Relaxed structures: CdHgZnTe3

Films of CdHgZnTe3 with (010) faces were cut to different thicknesses. Each has the bulk's composition, and bare surfaces. Indices refer to the conventional cell of the ordered crystal (Imm2). On the tetragonal axes of the simpler crystal in which Cd and Hg aren't told apart, (010) is of the type {100}. The in-plane lattice was held at the bulk's, and all atoms relaxed.

The (010) surface of CdHgZnTe3 (Imm2), 11.4 Å film, relaxed in PBE:
30
Lattice="4.5715 0 0 0 19.5275 0 0 0 22.1544" pbc="T T F"
Te 0 4.943 6.243
Te 0 11.18 6.263
Te 0 18.137 6.415
Hg 2.286 3.548 7.053
Zn 2.286 10.074 7.065
Cd 2.286 16.702 7.091
Hg 0 12.732 8.645
Cd 0 6.431 8.657
Zn 0 19.405 8.75
Te 2.286 1.367 8.812
Te 2.286 14.49 8.788
Te 2.286 8.161 8.858
Hg 2.286 3.126 11.077
Te 0 4.859 11.077
Zn 2.286 9.67 11.077
Te 0 11.146 11.077
Cd 2.286 16.212 11.077
Te 0 17.968 11.077
Te 2.286 1.367 13.342
Te 2.286 8.161 13.296
Te 2.286 14.49 13.367
Zn 0 19.405 13.405
Cd 0 6.431 13.497
Hg 0 12.732 13.509
Hg 2.286 3.548 15.102
Zn 2.286 10.074 15.09
Cd 2.286 16.702 15.064
Te 0 18.137 15.739
Te 0 4.943 15.912
Te 0 11.18 15.891
